Trigonal AuCu3In4 from first principles

The starting structure is that of Cu (P6_3/mmc), with 1/2 of the Cu replaced by In and 1/8 of the Cu replaced by Au in one ordered arrangement.

How was it computed?
We optimised the atoms and lattice with plane-wave PBEsol in VASP, keeping the symmetry. For comparison we relaxed it with the machine-learned potential MACE-MPA-0.

Computing times, on virtual CPUs of a shared server
Method | k-points | One run
PBEsol (VASP) | 13×13×2 | 2.4 min on 4 CPUs
MACE-MPA-0 | n/a | under 1 s on 1 CPU
One run is the wall time to compute the 8-atom cell from scratch, at fixed geometry with those k-points, plus any analysis of its bands, orbitals and charges, which differs between methods.

A machine-learned potential finds that this structure, once disturbed, distorts and gains at least 132 meV per atom. The density of states is a broadened average over interpolated bands, and can be 20% or more from the value at the Fermi level itself.

Where are the atoms?
The crystal is trigonal (P3m1). Its primitive cell in fractional coordinates:
a, b, c = 3.22, 3.22, 16.507 Å; α, β, γ = 90°, 90°, 120°
Cu 0 0 0.9799
Cu 0.6667 0.3333 0.3803
Cu 0.6667 0.3333 0.884
In 0.3333 0.6667 0.0984
In 0 0 0.2594
In 0 0 0.4995
In 0 0 0.7658
Au 0.3333 0.6667 0.6326

What is known of its stability?
At 0 K, MACE-MPA-0 finds almost no stiffness against one strain. In PBEsol it is unstable against its elements.

What does the calculation predict?
Method | Formation energy (eV/atom) | Volume per atom (Å³) | Density of states at E_F (states/eV per atom)
PBEsol | 0.130 | 18.52 | 0.36
MACE-MPA-0 | 0.115 | 19.79 | n/a

It has no band gap in PBEsol.